Monoclinic Tl2CSe3 from first principles

Tl2CSe3 was built from Tl2CS3 (C2/c) by replacing S by Se.

How was it computed?
The geometry is from r2SCAN (VASP, 520 eV cutoff) under symmetry constraints. Single-point runs followed with the hybrid HSE06 (VASP). Values from PBEsol (GPAW) and the machine-learned potential PET-OMat-S follow a separate relaxation.

Computing times, on virtual CPUs of a shared AMD EPYC server
Method | k-points | One run
r2SCAN (VASP) | 5×5×3 | not given
PBEsol (GPAW) | 5×5×3 | 4.8 min on 2 CPUs
LAK (VASP) | 5×5×3 | not given
mBEEF (VASP) | 5×5×3 | not given
revPBE0 (VASP) | 3×3×2 | not given
HSE06 (VASP) | 3×3×2 | not given
PET-OMat-S | n/a | under 1 s on 1 CPU
One run is the wall time to compute the 12-atom cell from scratch, at fixed geometry with those k-points, plus any analysis of its bands, orbitals and charges, which differs between methods.

Spin-orbit coupling is left out of the properties listed below, though the crystal holds Tl. The formation energy's elemental references include diamond-cubic C.

What does the calculation predict?
Band gap (eV): r2SCAN gives 1.54, HSE06 gives 2.03, PBEsol gives 1.02
Formation energy (eV/atom): r2SCAN gives −0.006, PBEsol gives 0.123, PET-OMat-S gives 0.045
Volume per atom (Å³): r2SCAN gives 28.13, PBEsol gives 25.55, PET-OMat-S gives 31.24
Bulk modulus (GPa): PET-OMat-S gives 6

In r2SCAN the gap is indirect; the valence edge is mainly Se p; the conduction edge is mainly C p and Se p. revPBE0 typically makes a semiconductor's gap 0.6 eV too wide. The hybrid revPBE0 in the program VASP disagrees on the band gap, giving 2.70 eV.

What is known of its stability?
At 0 K, PET-OMat-S finds no imaginary vibration in a supercell of 48 atoms.

Where are the atoms?
The crystal is monoclinic, C2/c (No. 15), with a = 11.319 Å, b = 6.927 Å, c = 9.679 Å, β = 117.2°. Its sites are C 4e (0, 0.059, 3/4); Se 4e (0, 0.672, 1/4), 8f (0.1237, 0.078, 0.420); Tl 8f (0.1568, 0.299, 0.126). Tl has 8 Se at 3.20 to 4.03 Å.